Computed properties of TaPt2Ag (P4/mmm)

This crystal was derived from HfPt2Ag (P4/mmm) by replacing Hf by Ta.

Method
The geometry is from r2SCAN (our DFT code, 500 eV cutoff) under symmetry constraints. Values from the hybrid HSE06 (our DFT code) follow a separate relaxation.

Computing times, on virtual CPUs of a shared Intel Xeon server
Method | k-points | One run
r2SCAN (our DFT code) | 11×11×7 | 54 s on 1 CPU
r2SCAN (VASP) | 11×11×7 | not given
r2SCAN+SOC (our DFT code) | 11×11×7 | 98 s on 1 CPU
mBEEF (VASP) | 11×11×7 | not given
HSE06 (our DFT code) | 9×9×6 | 55 s on 4 CPUs
One run is the wall time to compute the 4-atom cell from scratch, at fixed geometry with those k-points, plus any analysis of its bands, orbitals and charges, which differs between methods.

The plasma energy is the unscreened one, from the bands' slopes on the Fermi surface, which was sampled on a fine grid of its own, and not on the k-mesh. It is not the plasmon's energy, which is shifted by transitions between bands. Among metals that have been measured, Drude fits to optical data mostly come within 10% of such values for simple and noble metals. They are up to about 40% lower for transition metals and their compounds, and lower still for strongly correlated ones. The mean over directions is a root mean square. Spin-orbit coupling can matter with Pt and Ta: in tests on metals with 5d elements, it lowered the plasma energy by 5% typically and 17% at most. The product ρλ of resistivity and mean free path follows from the Fermi surface alone, which was sampled on a fine grid of its own, and not on the k-mesh. It assumes one mean free path λ for all electrons, and gives neither ρ nor λ by itself. The smaller it is, the less resistivity a thin film's or wire's surfaces add. As a guide to real films it is rough: among metals that have been measured, fits to resistivity against thickness match it for some, and are larger for most, at times tenfold. The mean over directions is a harmonic one. Spin-orbit coupling can matter with Pt and Ta: in tests on W and Pt, it raised ρλ by 10 to 25%. HSE06 tends to make a metal's bands too wide and its moments too large, so a GGA is often nearer to measurement.

Structure
data_TaPt2Ag
_symmetry_space_group_name_H-M 'P4/mmm'
_symmetry_Int_Tables_number 123
_cell_length_a 3.398
_cell_length_b 3.398
_cell_length_c 5.662
_cell_angle_alpha 90
_cell_angle_beta 90
_cell_angle_gamma 90
loop_
_atom_site_label
_atom_site_fract_x
_atom_site_fract_y
_atom_site_fract_z
Ag1 0 0 0.5
Ta1 0 0 0
Pt1 0.5 0.5 0.2422

Properties
Method | Formation energy (eV/atom) | Volume per atom (Å³) | Drude plasma energy (mean over directions), in eV | Resistivity times mean free path, ρλ (mean over directions), in 10⁻¹⁶ Ω m²
r2SCAN | −0.394 | 16.34 | 4.68 | 11.6
HSE06 | −0.452 | 16.30 | n/a | n/a

It has no band gap in r2SCAN, and the states at the Fermi level are mainly Ta d and Pt d. It has none in HSE06 either.

Stability
At 0 K, the machine-learned potential PET-OMat-S finds a vibration that is very soft or unstable.